Relaxed structures: C10H6F2N4

In C10H6F2N4, every F atom was replaced by Cl or Br. Each began in the structure of C10H6F2N4, and the atoms and the lattice relaxed within its symmetry.

C10H6F2N4 (P-1), relaxed in rVV10 (our DFT code):
{"group": "P-1", "cell": {"a": 5.099, "b": 8.523, "c": 10.782, "alpha": 76.79, "beta": 84.21, "gamma": 76.88}, "sites": [["C", "2i", 0.0136, 0.9957, 0.8151], ["C", "2i", 0.0303, 0.8311, 0.1983], ["C", "2i", 0.1527, 0.2571, 0.718], ["C", "2i", 0.155, 0.482, 0.2604], ["C", "2i", 0.1629, 0.0955, 0.1061], ["C", "2i", 0.2374, 0.9093, 0.7506], ["C", "2i", 0.2545, 0.5733, 0.1323], ["C", "2i", 0.3741, 0.1661, 0.6561], ["C", "2i", 0.4144, 0.9921, 0.6742], ["C", "2i", 0.4443, 0.7514, 0.4272], ["F", "2i", 0.2767, 0.7421, 0.7712], ["F", "2i", 0.3633, 0.0904, 0.383], ["H", "2i", 0.1296, 0.3604, 0.2533], ["H", "2i", 0.1308, 0.5671, 0.0558], ["H", "2i", 0.2114, 0.4894, 0.6293], ["H", "2i", 0.3027, 0.4647, 0.3327], ["H", "2i", 0.3741, 0.8034, 0.077], ["H", "2i", 0.4647, 0.5172, 0.1107], ["N", "2i", 0.1076, 0.4243, 0.7019], ["N", "2i", 0.2418, 0.7447, 0.1378], ["N", "2i", 0.2974, 0.6793, 0.4946], ["N", "2i", 0.3102, 0.1705, 0.0418]]}

C10H6F2N4 (P-1), relaxed in BEEF-vdW (VASP):
{"group": "P-1", "cell": {"a": 5.251, "b": 8.668, "c": 11.493, "alpha": 76.47, "beta": 80.65, "gamma": 76.62}, "sites": [["C", "2i", 0.0221, 0.9945, 0.8131], ["C", "2i", 0.0227, 0.835, 0.2014], ["C", "2i", 0.1441, 0.4923, 0.2613], ["C", "2i", 0.1526, 0.0957, 0.1084], ["C", "2i", 0.1588, 0.2515, 0.7159], ["C", "2i", 0.2448, 0.9098, 0.75], ["C", "2i", 0.2487, 0.5805, 0.1386], ["C", "2i", 0.3787, 0.1623, 0.6549], ["C", "2i", 0.42, 0.9913, 0.6739], ["C", "2i", 0.4397, 0.7569, 0.4274], ["F", "2i", 0.285, 0.7449, 0.7702], ["F", "2i", 0.3599, 0.0905, 0.3832], ["H", "2i", 0.1207, 0.3726, 0.2563], ["H", "2i", 0.1348, 0.5717, 0.0691], ["H", "2i", 0.219, 0.4781, 0.6312], ["H", "2i", 0.282, 0.4771, 0.327], ["H", "2i", 0.361, 0.8077, 0.0824], ["H", "2i", 0.4545, 0.5264, 0.1158], ["N", "2i", 0.1144, 0.4159, 0.7006], ["N", "2i", 0.2338, 0.7493, 0.1426], ["N", "2i", 0.2917, 0.6874, 0.4942], ["N", "2i", 0.298, 0.1699, 0.0442]]}

C10H6F2N4 (P-1), relaxed in r2SCAN+D4 (our DFT code):
{"group": "P-1", "cell": {"a": 5.071, "b": 8.534, "c": 10.899, "alpha": 76.63, "beta": 83.64, "gamma": 76.88}, "sites": [["C", "2i", 0.0177, 0.9948, 0.8138], ["C", "2i", 0.0282, 0.8332, 0.1998], ["C", "2i", 0.1537, 0.4875, 0.261], ["C", "2i", 0.1546, 0.2548, 0.7174], ["C", "2i", 0.1587, 0.0959, 0.1073], ["C", "2i", 0.2417, 0.9091, 0.7499], ["C", "2i", 0.2541, 0.5784, 0.1346], ["C", "2i", 0.3756, 0.1648, 0.6558], ["C", "2i", 0.4178, 0.9921, 0.6734], ["C", "2i", 0.4433, 0.7522, 0.4272], ["F", "2i", 0.2816, 0.7448, 0.7701], ["F", "2i", 0.363, 0.0881, 0.3841], ["H", "2i", 0.1301, 0.3665, 0.2541], ["H", "2i", 0.1312, 0.5723, 0.0599], ["H", "2i", 0.2139, 0.4847, 0.6304], ["H", "2i", 0.3001, 0.4711, 0.3318], ["H", "2i", 0.371, 0.8074, 0.0796], ["H", "2i", 0.4644, 0.5232, 0.1129], ["N", "2i", 0.1098, 0.4205, 0.702], ["N", "2i", 0.241, 0.7481, 0.1402], ["N", "2i", 0.2973, 0.6803, 0.4946], ["N", "2i", 0.3057, 0.1699, 0.0427]]}

C10H6Cl2N4 (P-1), relaxed in HSE06+D3 (VASP):
{"group": "P-1", "cell": {"a": 5.277, "b": 9.198, "c": 11.606, "alpha": 73.53, "beta": 78.42, "gamma": 78.23}, "sites": [["C", "2i", 0.004, 0.8412, 0.1941], ["C", "2i", 0.04, 0.9995, 0.8219], ["C", "2i", 0.1226, 0.5198, 0.261], ["C", "2i", 0.1474, 0.0865, 0.0986], ["C", "2i", 0.1798, 0.2466, 0.7206], ["C", "2i", 0.2279, 0.6084, 0.1355], ["C", "2i", 0.2643, 0.9231, 0.7608], ["C", "2i", 0.4007, 0.1679, 0.6623], ["C", "2i", 0.4208, 0.7443, 0.4226], ["C", "2i", 0.4452, 0.0059, 0.6828], ["Cl", "2i", 0.2787, 0.0806, 0.3911], ["Cl", "2i", 0.302, 0.7286, 0.7872], ["H", "2i", 0.1025, 0.405, 0.2596], ["H", "2i", 0.1155, 0.5993, 0.0687], ["H", "2i", 0.2379, 0.4646, 0.6268], ["H", "2i", 0.2568, 0.5085, 0.3247], ["H", "2i", 0.3518, 0.8246, 0.0765], ["H", "2i", 0.432, 0.5626, 0.1094], ["N", "2i", 0.134, 0.4012, 0.7002], ["N", "2i", 0.2139, 0.7671, 0.1352], ["N", "2i", 0.2831, 0.6654, 0.4908], ["N", "2i", 0.3064, 0.1523, 0.0331]]}

C10H6Cl2N4 (P-1), relaxed in rVV10 (our DFT code):
{"group": "P-1", "cell": {"a": 5.19, "b": 9.134, "c": 11.295, "alpha": 74.68, "beta": 79.86, "gamma": 78.43}, "sites": [["C", "2i", 0.0013, 0.8404, 0.1938], ["C", "2i", 0.0426, 0.9979, 0.8217], ["C", "2i", 0.1224, 0.5154, 0.2593], ["C", "2i", 0.1466, 0.0878, 0.0994], ["C", "2i", 0.1859, 0.247, 0.7212], ["C", "2i", 0.2283, 0.6042, 0.1319], ["C", "2i", 0.271, 0.9206, 0.7593], ["C", "2i", 0.4076, 0.7461, 0.4227], ["C", "2i", 0.4117, 0.1667, 0.6616], ["C", "2i", 0.4548, 0.0031, 0.6814], ["Cl", "2i", 0.2624, 0.0867, 0.3947], ["Cl", "2i", 0.3095, 0.7222, 0.7851], ["H", "2i", 0.1012, 0.3995, 0.2567], ["H", "2i", 0.1115, 0.5959, 0.0618], ["H", "2i", 0.242, 0.4668, 0.6261], ["H", "2i", 0.2595, 0.5044, 0.3266], ["H", "2i", 0.3548, 0.8223, 0.0742], ["H", "2i", 0.436, 0.5575, 0.1058], ["N", "2i", 0.1404, 0.4036, 0.702], ["N", "2i", 0.2154, 0.7646, 0.1341], ["N", "2i", 0.2672, 0.6666, 0.4904], ["N", "2i", 0.3077, 0.1543, 0.0341]]}

C10H6Cl2N4 (P-1), relaxed in r2SCAN+D3(BJ) (our DFT code):
{"group": "P-1", "cell": {"a": 5.172, "b": 9.181, "c": 11.381, "alpha": 73.78, "beta": 79.72, "gamma": 78.05}, "sites": [["C", "2i", 0.0014, 0.8408, 0.1943], ["C", "2i", 0.0426, 0.999, 0.8216], ["C", "2i", 0.1225, 0.5184, 0.2608], ["C", "2i", 0.146, 0.0863, 0.0994], ["C", "2i", 0.185, 0.2463, 0.7212], ["C", "2i", 0.2271, 0.6073, 0.1341], ["C", "2i", 0.2697, 0.9221, 0.7599], ["C", "2i", 0.409, 0.1669, 0.662], ["C", "2i", 0.4115, 0.746, 0.4224], ["C", "2i", 0.4529, 0.0044, 0.6821], ["Cl", "2i", 0.2667, 0.0838, 0.393], ["Cl", "2i", 0.3088, 0.726, 0.7861], ["H", "2i", 0.1027, 0.4034, 0.2592], ["H", "2i", 0.1095, 0.6002, 0.0653], ["H", "2i", 0.2424, 0.4643, 0.627], ["H", "2i", 0.2592, 0.5072, 0.3271], ["H", "2i", 0.3516, 0.8239, 0.0757], ["H", "2i", 0.4343, 0.561, 0.1083], ["N", "2i", 0.1397, 0.4015, 0.7018], ["N", "2i", 0.2141, 0.766, 0.1352], ["N", "2i", 0.272, 0.6673, 0.4901], ["N", "2i", 0.306, 0.1523, 0.0341]]}

C10H6Cl2N4 (P-1), relaxed in BEEF-vdW (VASP):
{"group": "P-1", "cell": {"a": 5.414, "b": 9.312, "c": 12.076, "alpha": 100.81, "beta": 102.74, "gamma": 101.18}, "sites": [["C", "2i", 0.029, 0.0787, 0.7604], ["C", "2i", 0.0662, 0.8357, 0.661], ["C", "2i", 0.0953, 0.2416, 0.2807], ["C", "2i", 0.1306, 0.9962, 0.6823], ["C", "2i", 0.1332, 0.9962, 0.1792], ["C", "2i", 0.1604, 0.7494, 0.5773], ["C", "2i", 0.1941, 0.1548, 0.1967], ["C", "2i", 0.2389, 0.9109, 0.1], ["C", "2i", 0.3624, 0.3865, 0.1398], ["C", "2i", 0.3748, 0.4726, 0.2618], ["Cl", "2i", 0.0953, 0.2725, 0.788], ["Cl", "2i", 0.3321, 0.0816, 0.6088], ["H", "2i", 0.1261, 0.4561, 0.3717], ["H", "2i", 0.1929, 0.3983, 0.076], ["H", "2i", 0.3543, 0.5865, 0.2612], ["H", "2i", 0.4186, 0.1702, 0.0796], ["H", "2i", 0.4375, 0.5193, 0.6772], ["H", "2i", 0.4622, 0.5701, 0.8858], ["N", "2i", 0.158, 0.3952, 0.2998], ["N", "2i", 0.2325, 0.6718, 0.51], ["N", "2i", 0.3308, 0.8449, 0.0344], ["N", "2i", 0.3468, 0.2284, 0.1393]]}

C10H6Cl2N4 (P-1), relaxed in r2SCAN+D4 (our DFT code):
{"group": "P-1", "cell": {"a": 5.086, "b": 9.311, "c": 11.616, "alpha": 72.52, "beta": 80.47, "gamma": 78.02}, "sites": [["C", "2i", 0.0019, 0.8437, 0.198], ["C", "2i", 0.0429, 0.9972, 0.8211], ["C", "2i", 0.1233, 0.5231, 0.2676], ["C", "2i", 0.145, 0.0868, 0.0979], ["C", "2i", 0.184, 0.2429, 0.7167], ["C", "2i", 0.2259, 0.6126, 0.1422], ["C", "2i", 0.2691, 0.9209, 0.761], ["C", "2i", 0.407, 0.164, 0.6589], ["C", "2i", 0.4146, 0.7489, 0.4262], ["C", "2i", 0.4511, 0.0028, 0.6816], ["Cl", "2i", 0.2692, 0.0843, 0.3917], ["Cl", "2i", 0.3091, 0.7261, 0.7915], ["H", "2i", 0.0987, 0.4101, 0.267], ["H", "2i", 0.1038, 0.6069, 0.0748], ["H", "2i", 0.2439, 0.4597, 0.6225], ["H", "2i", 0.2669, 0.5092, 0.3323], ["H", "2i", 0.351, 0.8276, 0.0805], ["H", "2i", 0.4353, 0.5664, 0.1174], ["N", "2i", 0.1395, 0.3966, 0.6956], ["N", "2i", 0.2153, 0.7696, 0.1413], ["N", "2i", 0.2772, 0.6693, 0.4943], ["N", "2i", 0.3054, 0.1506, 0.0306]]}

C10H6Br2N4 (P-1), relaxed in HSE06+D3 (VASP):
{"group": "P-1", "cell": {"a": 5.086, "b": 9.541, "c": 12.543, "alpha": 69.77, "beta": 80.35, "gamma": 80.24}, "sites": [["Br", "2i", 0.27, 0.0867, 0.3854], ["Br", "2i", 0.2991, 0.7078, 0.8193], ["C", "2i", 0.004, 0.8519, 0.2012], ["C", "2i", 0.0408, 0.9914, 0.827], ["C", "2i", 0.1193, 0.5365, 0.282], ["C", "2i", 0.1435, 0.0922, 0.0872], ["C", "2i", 0.1769, 0.2363, 0.7107], ["C", "2i", 0.2161, 0.625, 0.1605], ["C", "2i", 0.2601, 0.9181, 0.773], ["C", "2i", 0.3917, 0.1608, 0.6586], ["C", "2i", 0.435, 0.0015, 0.6899], ["C", "2i", 0.4352, 0.7493, 0.4289], ["H", "2i", 0.0866, 0.4242, 0.2876], ["H", "2i", 0.0907, 0.6143, 0.1013], ["H", "2i", 0.2431, 0.4523, 0.6134], ["H", "2i", 0.2698, 0.524, 0.3387], ["H", "2i", 0.3461, 0.8388, 0.0895], ["H", "2i", 0.4223, 0.5831, 0.1367], ["N", "2i", 0.1334, 0.3876, 0.6822], ["N", "2i", 0.2112, 0.7806, 0.1506], ["N", "2i", 0.3035, 0.152, 0.0166], ["N", "2i", 0.3046, 0.6665, 0.4989]]}

C10H6Br2N4 (P-1), relaxed in r2SCAN+D3(BJ) (our DFT code):
{"group": "P-1", "cell": {"a": 4.957, "b": 9.491, "c": 12.305, "alpha": 70.52, "beta": 81.74, "gamma": 80.4}, "sites": [["Br", "2i", 0.2558, 0.0916, 0.3886], ["Br", "2i", 0.3125, 0.7035, 0.8191], ["C", "2i", 0.0004, 0.1469, 0.7983], ["C", "2i", 0.0469, 0.9891, 0.8272], ["C", "2i", 0.1201, 0.5368, 0.282], ["C", "2i", 0.1392, 0.0933, 0.0873], ["C", "2i", 0.1831, 0.2345, 0.7104], ["C", "2i", 0.2158, 0.6251, 0.1594], ["C", "2i", 0.2698, 0.9152, 0.7724], ["C", "2i", 0.4019, 0.1581, 0.6573], ["C", "2i", 0.4237, 0.7527, 0.4299], ["C", "2i", 0.446, 0.9982, 0.6887], ["H", "2i", 0.0847, 0.6154, 0.0985], ["H", "2i", 0.0867, 0.4243, 0.2868], ["H", "2i", 0.2473, 0.4502, 0.6125], ["H", "2i", 0.2749, 0.5253, 0.3405], ["H", "2i", 0.345, 0.84, 0.0887], ["H", "2i", 0.4262, 0.5834, 0.1356], ["N", "2i", 0.1396, 0.3864, 0.6828], ["N", "2i", 0.2113, 0.7813, 0.1509], ["N", "2i", 0.2915, 0.6697, 0.4995], ["N", "2i", 0.3013, 0.1522, 0.0165]]}

C10H6Br2N4 (P-1), relaxed in BEEF-vdW (VASP):
{"group": "P-1", "cell": {"a": 5.191, "b": 9.63, "c": 13.132, "alpha": 70.0, "beta": 79.23, "gamma": 81.35}, "sites": [["Br", "2i", 0.2731, 0.0942, 0.3823], ["Br", "2i", 0.2978, 0.7013, 0.825], ["C", "2i", 0.0046, 0.1413, 0.7971], ["C", "2i", 0.046, 0.9849, 0.8281], ["C", "2i", 0.1024, 0.5454, 0.2842], ["C", "2i", 0.1364, 0.0976, 0.0865], ["C", "2i", 0.1848, 0.228, 0.7099], ["C", "2i", 0.2025, 0.6312, 0.166], ["C", "2i", 0.2617, 0.912, 0.7754], ["C", "2i", 0.3968, 0.1527, 0.6589], ["C", "2i", 0.429, 0.7592, 0.4271], ["C", "2i", 0.4356, 0.9946, 0.692], ["H", "2i", 0.0658, 0.4339, 0.2914], ["H", "2i", 0.0795, 0.6184, 0.1109], ["H", "2i", 0.2484, 0.5363, 0.3372], ["H", "2i", 0.2546, 0.4404, 0.6125], ["H", "2i", 0.3292, 0.8456, 0.0924], ["H", "2i", 0.4042, 0.5904, 0.1425], ["N", "2i", 0.1467, 0.3788, 0.6808], ["N", "2i", 0.2019, 0.787, 0.1549], ["N", "2i", 0.2952, 0.6772, 0.4961], ["N", "2i", 0.2954, 0.1571, 0.0157]]}

C10H6Br2N4 (P-1), relaxed in r2SCAN+D4 (our DFT code):
{"group": "P-1", "cell": {"a": 4.978, "b": 9.517, "c": 12.333, "alpha": 70.45, "beta": 81.51, "gamma": 80.3}, "sites": [["Br", "2i", 0.2569, 0.0898, 0.3883], ["Br", "2i", 0.3117, 0.7057, 0.8188], ["C", "2i", 0.0008, 0.8523, 0.202], ["C", "2i", 0.0461, 0.9903, 0.8268], ["C", "2i", 0.1211, 0.5366, 0.2823], ["C", "2i", 0.1391, 0.0921, 0.0876], ["C", "2i", 0.1815, 0.2352, 0.7102], ["C", "2i", 0.2174, 0.6248, 0.1599], ["C", "2i", 0.2689, 0.9168, 0.7722], ["C", "2i", 0.4003, 0.159, 0.6573], ["C", "2i", 0.4255, 0.7519, 0.4298], ["C", "2i", 0.4447, 0.9997, 0.6886], ["H", "2i", 0.0874, 0.6151, 0.0991], ["H", "2i", 0.0882, 0.4244, 0.2872], ["H", "2i", 0.2461, 0.4504, 0.6125], ["H", "2i", 0.2748, 0.5251, 0.3407], ["H", "2i", 0.3459, 0.8394, 0.0892], ["H", "2i", 0.4273, 0.5829, 0.1363], ["N", "2i", 0.138, 0.3867, 0.6826], ["N", "2i", 0.2126, 0.7806, 0.1514], ["N", "2i", 0.2932, 0.6692, 0.4993], ["N", "2i", 0.3005, 0.151, 0.0166]]}
